Relaxed structures: TlIn

In TlIn, one Tl atom in 16 was replaced by Zn, Ag or Cd. All runs used one cell of 32 atoms, in which the atoms and the lattice relaxed.

TlIn (R-3m), relaxed in PBE (VASP):
{"group": "R-3m", "cell": {"a": 3.464, "c": 17.059}, "sites": [["In", "3a", 0, 0, 0], ["Tl", "3b", 0, 0, 0.5]]}

Zn substituting for Tl in TlIn (R-3m), 1 in 16, relaxed in PBE (VASP):
{"group": "R-3m", "cell": {"a": 13.732, "c": 17.089}, "sites": [["In", "3a", 0, 0, 0], ["In", "9e", 0, 0.5, 0], ["In", "18f", 0, 0.2516, 0], ["In", "18h", 0.0813, 0.1625, 0.6629], ["Tl", "9d", 0, 0.5, 0.5], ["Tl", "18g", 0, 0.245, 0.5], ["Tl", "18h", 0.0839, 0.1677, 0.1678], ["Zn", "3b", 0, 0, 0.5]]}

Ag substituting for Tl in TlIn (R-3m), 1 in 16, relaxed in PBE (VASP):
{"group": "R-3m", "cell": {"a": 13.771, "c": 16.965}, "sites": [["Ag", "3b", 0, 0, 0.5], ["In", "3a", 0, 0, 0], ["In", "9e", 0, 0.5, 0], ["In", "18f", 0, 0.2532, 0], ["In", "18h", 0.0807, 0.1615, 0.6611], ["Tl", "9d", 0, 0.5, 0.5], ["Tl", "18g", 0, 0.2449, 0.5], ["Tl", "18h", 0.0839, 0.1678, 0.1692]]}

Cd substituting for Tl in TlIn (R-3m), 1 in 16, relaxed in PBE (VASP):
{"group": "R-3m", "cell": {"a": 13.808, "c": 17.021}, "sites": [["Cd", "3b", 0, 0, 0.5], ["In", "3a", 0, 0, 0], ["In", "9e", 0, 0.5, 0], ["In", "18f", 0, 0.252, 0], ["In", "18h", 0.0821, 0.1643, 0.6644], ["Tl", "9d", 0, 0.5, 0.5], ["Tl", "18g", 0, 0.2476, 0.5], ["Tl", "18h", 0.0837, 0.1675, 0.1678]]}
